Relaxed structures: ScTaC2

In ScTaC2, one C atom in 14 was replaced by O or Si. All runs used one cell of 28 atoms, in which the atoms and the lattice relaxed.

ScTaC2 (R-3m), relaxed in PBE (VASP):
{"group": "R-3m", "cell": {"a": 3.201, "c": 15.922}, "sites": [["C", "6c", 0, 0, 0.2449], ["Sc", "3a", 0, 0, 0], ["Ta", "3b", 0, 0, 0.5]]}

O substituting for C in ScTaC2 (R-3m), 1 in 14, relaxed in PBE (VASP):
{"group": "R3", "cell": {"a": 8.473, "c": 15.924}, "sites": [["C", "3a", 0, 0, 0.6737], ["C", "9b", 0.0462, 0.8097, 0.3392], ["C", "9b", 0.0514, 0.811, 0.8502], ["C", "9b", 0.1412, 0.4306, 0.6739], ["C", "9b", 0.1422, 0.4265, 0.184], ["O", "3a", 0, 0, 0.1762], ["Sc", "3a", 0, 0, 0.4266], ["Sc", "9b", 0.0466, 0.8091, 0.0956], ["Sc", "9b", 0.1441, 0.4295, 0.4291], ["Ta", "3a", 0, 0, 0.9279], ["Ta", "9b", 0.0397, 0.8061, 0.5946], ["Ta", "9b", 0.1322, 0.4136, 0.932]]}

Si substituting for C in ScTaC2 (R-3m), 1 in 14, relaxed in PBE (VASP):
{"group": "R3", "cell": {"a": 8.575, "c": 16.099}, "sites": [["C", "3a", 0, 0, 0.0408], ["C", "9b", 0.0459, 0.2351, 0.1964], ["C", "9b", 0.0499, 0.2392, 0.7072], ["C", "9b", 0.1441, 0.7125, 0.5298], ["C", "9b", 0.1454, 0.7177, 0.0413], ["Sc", "3a", 0, 0, 0.2856], ["Sc", "9b", 0.0447, 0.2355, 0.951], ["Sc", "9b", 0.1269, 0.7171, 0.2902], ["Si", "3a", 0, 0, 0.5381], ["Ta", "3a", 0, 0, 0.7863], ["Ta", "9b", 0.0494, 0.2545, 0.4478], ["Ta", "9b", 0.1431, 0.711, 0.7859]]}
